Relaxed structures: Al2SiO5

In Al2SiO5, one Al atom in 8 (site 1 of 4) was replaced by Ru, W or Ir. All runs used one cell of 32 atoms, in which the atoms and the lattice relaxed.

Ru substituting for Al (site 1 of 4) in Al2SiO5 (P-1), 1 in 8, spin-polarized, relaxed in HSE06:
32
Lattice="5.6336 -0.0022 -0.0247 1.3851 7.061 -0.024 -0.0302 2.2082 7.546" pbc="T T T"
O 0.637 2.136 0.336
Si 2.168 5.145 0.446
O 3.611 2.129 0.469
Al 2.084 0.951 0.613
O 4.769 6.616 1.066
O 2.184 6.651 1.116
O 2.25 4.088 1.674
O 4.754 4.199 2.066
Al 3.498 2.802 2.243
Ru 0.669 2.939 2.225
O 2.034 1.508 2.36
Si 4.824 5.774 2.477
O 4.924 1.602 2.808
Al 2.003 7.185 2.893
O 6.193 6.042 3.316
O 3.549 6.165 3.413
O 3.404 3.127 4.103
O 0.741 3.187 4.251
Al 4.919 2.023 4.621
O 1.965 7.572 4.73
Si 2.137 3.528 5.041
O 5.041 7.692 5.147
Al 3.485 6.51 5.245
Al 6.311 6.314 5.277
O 2.108 5.132 5.428
O 4.864 5.247 5.791
O 4.801 2.633 6.372
O 2.242 2.663 6.428
Al 4.96 8.291 6.886
Si 4.853 4.144 7.017
O 3.419 7.167 6.995
O 6.414 7.11 7.106

Ru substituting for Al (site 1 of 4) in Al2SiO5 (P-1), 1 in 8, spin-polarized, relaxed in PBEsol:
32
Lattice="5.6389 -0.0027 -0.0274 1.3859 7.0745 -0.0241 -0.0339 2.2132 7.5667" pbc="T T T"
O 0.645 2.157 0.337
O 3.602 2.14 0.466
Si 2.166 5.152 0.45
Al 2.082 0.956 0.611
O 4.777 6.639 1.068
O 2.176 6.673 1.112
O 2.25 4.1 1.694
O 4.761 4.204 2.056
Al 3.5 2.806 2.247
Ru 0.667 2.941 2.234
O 2.036 1.504 2.376
Si 4.831 5.785 2.481
O 4.92 1.593 2.81
Al 2.004 7.208 2.896
O 6.206 6.048 3.328
O 3.544 6.171 3.42
O 3.417 3.139 4.111
O 0.732 3.199 4.254
Al 4.924 2.025 4.633
O 1.969 7.595 4.747
Si 2.14 3.536 5.051
O 5.037 7.709 5.153
Al 6.314 6.324 5.288
Al 3.486 6.524 5.258
O 2.111 5.144 5.451
O 4.863 5.253 5.794
O 4.81 2.633 6.392
O 2.236 2.659 6.441
Al 4.96 8.305 6.906
Si 4.851 4.155 7.036
O 3.425 7.173 7.02
O 6.41 7.114 7.12

Ru substituting for Al (site 1 of 4) in Al2SiO5 (P-1), 1 in 8, spin-polarized, relaxed in r2SCAN:
32
Lattice="5.6362 -0.0013 -0.027 1.3869 7.0635 -0.0244 -0.0329 2.2091 7.5519" pbc="T T T"
O 0.647 2.14 0.322
Si 2.169 5.147 0.446
O 3.613 2.134 0.465
Al 2.085 0.954 0.61
O 4.775 6.623 1.066
O 2.182 6.658 1.112
O 2.261 4.097 1.679
O 4.751 4.204 2.061
Al 3.499 2.803 2.243
Ru 0.668 2.944 2.227
O 2.038 1.507 2.364
Si 4.828 5.779 2.478
O 4.916 1.595 2.808
Al 2.002 7.189 2.892
O 6.199 6.039 3.317
O 3.548 6.166 3.413
O 3.405 3.133 4.106
O 0.733 3.192 4.263
Al 4.919 2.023 4.624
O 1.966 7.577 4.735
Si 2.137 3.53 5.046
O 5.04 7.695 5.147
Al 3.485 6.513 5.248
Al 6.313 6.315 5.28
O 2.11 5.135 5.437
O 4.864 5.246 5.787
O 4.803 2.631 6.378
O 2.24 2.66 6.43
Al 4.96 8.293 6.891
Si 4.854 4.146 7.018
O 3.421 7.167 7.002
O 6.412 7.108 7.112

W substituting for Al (site 1 of 4) in Al2SiO5 (P-1), 1 in 8, spin-polarized, relaxed in HSE06:
32
Lattice="5.6768 -0.0088 -0.0363 1.3876 7.077 -0.025 -0.0481 2.2158 7.585" pbc="T T T"
O 0.664 2.118 0.28
Si 2.193 5.169 0.419
O 3.672 2.119 0.467
Al 2.112 0.942 0.603
O 4.793 6.612 1.061
O 2.198 6.659 1.125
O 2.295 4.084 1.622
O 4.725 4.224 2.124
W 0.673 2.991 2.225
O 2.07 1.504 2.337
Al 3.516 2.783 2.256
Si 4.825 5.801 2.491
O 4.948 1.615 2.837
Al 1.995 7.19 2.91
O 6.21 6.058 3.315
O 3.552 6.201 3.43
O 3.384 3.115 4.127
O 0.709 3.21 4.342
Al 4.937 2.019 4.653
O 1.954 7.582 4.745
Si 2.128 3.532 5.083
O 5.067 7.699 5.172
Al 6.34 6.319 5.294
Al 3.492 6.522 5.266
O 2.112 5.147 5.448
O 4.878 5.261 5.811
O 4.81 2.627 6.398
O 2.263 2.663 6.465
Al 4.98 8.308 6.912
Si 4.884 4.144 7.03
O 3.425 7.195 7.008
O 6.453 7.13 7.124

W substituting for Al (site 1 of 4) in Al2SiO5 (P-1), 1 in 8, spin-polarized, relaxed in PBEsol:
32
Lattice="5.6842 -0.0136 -0.0394 1.3834 7.0858 -0.0227 -0.054 2.2222 7.6059" pbc="T T T"
O 0.669 2.135 0.287
Si 2.191 5.171 0.423
O 3.661 2.123 0.465
Al 2.11 0.943 0.6
O 4.799 6.627 1.065
O 2.188 6.672 1.124
O 2.293 4.084 1.637
O 4.729 4.221 2.125
W 0.669 2.996 2.232
Al 3.516 2.781 2.264
O 2.062 1.5 2.35
Si 4.829 5.807 2.499
O 4.947 1.612 2.837
Al 1.998 7.213 2.916
O 6.221 6.061 3.329
O 3.544 6.202 3.439
O 3.393 3.121 4.137
O 0.696 3.226 4.342
Al 4.941 2.02 4.666
O 1.954 7.604 4.763
Si 2.126 3.538 5.092
O 5.061 7.71 5.18
Al 6.342 6.322 5.303
Al 3.489 6.532 5.281
O 2.111 5.158 5.471
O 4.873 5.264 5.816
O 4.819 2.624 6.421
O 2.253 2.657 6.478
Al 4.978 8.314 6.934
O 3.429 7.195 7.035
Si 4.88 4.153 7.051
O 6.447 7.126 7.138

W substituting for Al (site 1 of 4) in Al2SiO5 (P-1), 1 in 8, spin-polarized, relaxed in r2SCAN:
32
Lattice="5.6782 -0.0118 -0.0387 1.3842 7.0765 -0.0245 -0.0524 2.217 7.5891" pbc="T T T"
O 0.669 2.12 0.274
Si 2.191 5.166 0.419
O 3.67 2.12 0.463
Al 2.111 0.942 0.6
O 4.794 6.614 1.063
O 2.192 6.659 1.123
O 2.298 4.083 1.624
O 4.719 4.223 2.124
W 0.67 2.997 2.225
O 2.066 1.501 2.34
Al 3.514 2.78 2.257
Si 4.824 5.8 2.492
O 4.942 1.612 2.834
Al 1.996 7.193 2.91
O 6.212 6.052 3.317
O 3.548 6.196 3.43
O 3.381 3.118 4.129
O 0.698 3.216 4.347
Al 4.933 2.018 4.655
O 1.951 7.587 4.75
Si 2.122 3.533 5.086
O 5.061 7.698 5.171
Al 6.337 6.314 5.292
Al 3.488 6.521 5.268
O 2.109 5.148 5.456
O 4.873 5.256 5.807
O 4.809 2.622 6.404
O 2.256 2.658 6.466
Al 4.975 8.304 6.917
Si 4.881 4.144 7.031
O 3.423 7.19 7.015
O 6.446 7.122 7.127

Ir substituting for Al (site 1 of 4) in Al2SiO5 (P-1), 1 in 8, relaxed in HSE06:
32
Lattice="5.6349 -0.0121 -0.0275 1.373 7.0576 -0.0201 -0.0378 2.2128 7.5577" pbc="T T T"
O 0.653 2.144 0.319
Si 2.155 5.137 0.441
O 3.619 2.121 0.474
Al 2.086 0.941 0.606
O 2.171 6.637 1.123
O 4.759 6.6 1.071
O 2.237 4.067 1.665
O 4.738 4.188 2.081
Al 3.492 2.794 2.248
Ir 0.667 2.918 2.231
O 2.04 1.484 2.356
Si 4.816 5.761 2.486
O 4.916 1.597 2.819
Al 2.002 7.174 2.904
O 6.184 6.038 3.322
O 3.54 6.156 3.421
O 3.381 3.119 4.108
O 0.707 3.222 4.274
Al 4.912 2.025 4.636
O 1.957 7.576 4.736
Si 2.119 3.533 5.047
O 5.028 7.691 5.156
Al 6.301 6.31 5.283
Al 3.473 6.507 5.255
O 2.1 5.138 5.439
O 4.85 5.25 5.8
O 4.793 2.636 6.385
O 2.232 2.665 6.433
Al 4.944 8.286 6.9
Si 4.849 4.149 7.027
O 3.403 7.165 7.007
O 6.399 7.106 7.107

Ir substituting for Al (site 1 of 4) in Al2SiO5 (P-1), 1 in 8, relaxed in PBEsol:
32
Lattice="5.6431 -0.0136 -0.031 1.3732 7.0705 -0.0197 -0.043 2.2185 7.5791" pbc="T T T"
O 0.663 2.162 0.319
Si 2.154 5.144 0.444
O 3.614 2.13 0.47
Al 2.086 0.944 0.604
O 4.767 6.622 1.073
O 2.163 6.658 1.12
O 2.237 4.077 1.684
O 4.742 4.191 2.073
Ir 0.665 2.922 2.239
Al 3.496 2.796 2.253
O 2.045 1.482 2.37
Si 4.822 5.77 2.491
O 4.916 1.589 2.821
Al 2.001 7.195 2.909
O 6.197 6.043 3.334
O 3.534 6.162 3.429
O 3.393 3.128 4.117
O 0.695 3.239 4.279
Al 4.919 2.028 4.648
O 1.959 7.598 4.754
Si 2.12 3.54 5.058
O 5.027 7.706 5.163
Al 6.305 6.318 5.294
Al 3.474 6.521 5.269
O 2.102 5.15 5.461
O 4.849 5.256 5.804
O 4.804 2.635 6.406
O 2.226 2.66 6.447
Al 4.945 8.299 6.92
Si 4.849 4.16 7.046
O 3.407 7.171 7.032
O 6.395 7.108 7.123

Ir substituting for Al (site 1 of 4) in Al2SiO5 (P-1), 1 in 8, relaxed in r2SCAN:
32
Lattice="5.6376 -0.013 -0.0299 1.3726 7.0601 -0.0209 -0.0414 2.2136 7.5631" pbc="T T T"
O 0.661 2.146 0.308
Si 2.154 5.139 0.44
O 3.621 2.125 0.469
Al 2.088 0.942 0.603
O 2.168 6.643 1.119
O 4.763 6.607 1.07
O 2.244 4.075 1.669
O 4.73 4.192 2.075
Al 3.493 2.794 2.248
Ir 0.665 2.923 2.232
O 2.046 1.481 2.36
Si 4.817 5.764 2.486
O 4.91 1.59 2.819
Al 2 7.178 2.904
O 6.188 6.034 3.323
O 3.537 6.156 3.421
O 3.38 3.123 4.11
O 0.697 3.228 4.285
Al 4.911 2.024 4.639
O 1.956 7.582 4.741
Si 2.117 3.535 5.052
O 5.026 7.692 5.156
Al 6.3 6.308 5.284
Al 3.472 6.509 5.257
O 2.1 5.14 5.447
O 4.848 5.248 5.796
O 4.794 2.632 6.39
O 2.229 2.661 6.436
Al 4.942 8.286 6.904
Si 4.849 4.15 7.028
O 3.401 7.164 7.014
O 6.394 7.102 7.112
